Relaxed structures: HfTiRuN3

One point defect at a time was put into HfTiRuN3: Ti vacancy; Ru vacancy. The perfect cell has 24 atoms. Its lattice was held, and the atoms relaxed.

A neutral Ti vacancy in HfTiRuN3 (P3m1), 24-atom cell, relaxed in PBEsol (VASP):
{"group": "P3m1", "cell": {"a": 6.348, "c": 6.902}, "sites": [["Hf", "1b", "1/3", "2/3", 0.7038], ["Hf", "3d", 0.3273, 0.1636, 0.6621], ["N", "1a", 0, 0, 0.8378], ["N", "1b", "1/3", "2/3", 0.1455], ["N", "1c", "2/3", "1/3", 0.4888], ["N", "3d", 0.1768, 0.3535, 0.5043], ["N", "3d", 0.3352, 0.1676, 0.159], ["N", "3d", 0.5083, 0.0166, 0.8408], ["Ru", "1c", "2/3", "1/3", 0.0341], ["Ru", "3d", 0.1652, 0.3305, 0.0213], ["Ti", "3d", 0.0024, 0.5012, 0.3043]]}

A neutral Ru vacancy in HfTiRuN3 (P3m1), 24-atom cell, relaxed in PBEsol (VASP):
{"group": "P3m1", "cell": {"a": 6.348, "c": 6.902}, "sites": [["Hf", "1c", "2/3", "1/3", 0.6746], ["Hf", "3d", 0.1647, 0.3294, 0.6853], ["N", "1a", 0, 0, 0.4927], ["N", "1b", "1/3", "2/3", 0.8541], ["N", "1c", "2/3", "1/3", 0.1562], ["N", "3d", 0.002, 0.501, 0.4941], ["N", "3d", 0.1705, 0.341, 0.1662], ["N", "3d", 0.3412, 0.1706, 0.842], ["Ru", "3d", 0.5005, 0.0011, 0.0094], ["Ti", "1b", "1/3", "2/3", 0.3009], ["Ti", "3d", 0.3217, 0.1608, 0.3065]]}
